Orthorhombic TiV2MoN2 from first principles

The starting structure is that of Ti2N (I4_1/amd), with 1/2 of the Ti replaced by V and 1/4 of the Ti replaced by Mo in one ordered arrangement.

We optimised the atoms and lattice with plane-wave r2SCAN in VASP, keeping the symmetry. We then ran RPA@r2SCAN (VASP) on the result. For comparison we relaxed it with PBEsol (VASP) and the machine-learned potential PET-OMAD-S.

Computing times, on virtual CPUs of a shared Intel Xeon server
Method | k-points | One run
r2SCAN (VASP) | 11×11×11 | not given
r2SCAN (GPAW) | 11×11×11 | 10 min on 8 CPUs
PBEsol (VASP) | 11×11×11 | not given
r2SCAN+rVV10 (VASP) | 11×11×11 | not given
RPA@r2SCAN (VASP) | n/a | not given
PET-OMAD-S | n/a | under 1 s on 1 CPU
PBEsol+DMFT (w2dynamics) | 10×10×10 | not given
One run is the wall time to compute the 6-atom cell from scratch, at fixed geometry with those k-points, plus any analysis of its bands, orbitals and charges, which differs between methods. The RPA's time for a cell covers about twenty starts of its program, on the primitive cell and several k-meshes, which count as one run. DMFT's k-points and times are for primitive cells, which can have fewer atoms, and one run covers its bands and all the iterations of its loop.

The RPA's numerical error is about 5 meV per atom in a crystal with a clear gap and 15 in one without, or at times three times that, so it doesn't resolve smaller differences. The density of states is a broadened average over interpolated bands, and can be 20% or more from the value at the Fermi level itself. The k-mesh alone can make changes of about 3% in the density of states, so its trend here is hardly resolved.

Method | Formation energy (eV/atom) | Volume per atom (Å³) | Bulk modulus (GPa) | Density of states within 0.4 eV of E_F (states/eV per atom)
r2SCAN | −0.940 | 11.21 | n/a | 0.62
PBEsol | −0.974 | 11.06 | n/a | 0.71
RPA@r2SCAN | −0.815 | n/a | n/a | n/a
PET-OMAD-S | −0.986 | 11.13 | 170 | n/a

It has no band gap in r2SCAN. Dynamical mean-field theory (PBEsol+DMFT in w2dynamics; U = 3.7 eV and J = 0.53 eV on Mo d; U = 4.6 eV and J = 0.57 eV on Ti d; U = 5.8 eV and J = 0.64 eV on V d; a static U of 6 eV on N p) describes the paramagnet at 600 K. Such results depend on U and J, and some true Mott insulators stay metals. The paramagnet is a Fermi liquid. It has a mass enhancement of 1.3 and no large unscreened d moment.

At 0 K, PET-OMAD-S finds no imaginary vibration in a supercell of 48 atoms.

data_TiV2MoN2
_symmetry_space_group_name_H-M 'Imm2'
_symmetry_Int_Tables_number 44
_cell_length_a 4.082
_cell_length_b 4.212
_cell_length_c 7.828
_cell_angle_alpha 90
_cell_angle_beta 90
_cell_angle_gamma 90
loop_
_atom_site_label
_atom_site_fract_x
_atom_site_fract_y
_atom_site_fract_z
N1 0 0.5 0.2457
N2 0 0 0.0032
Ti1 0 0 0.7441
V1 0 0.5 0.4984
V2 0.5 0 0.4871
Mo1 0 0 0.2715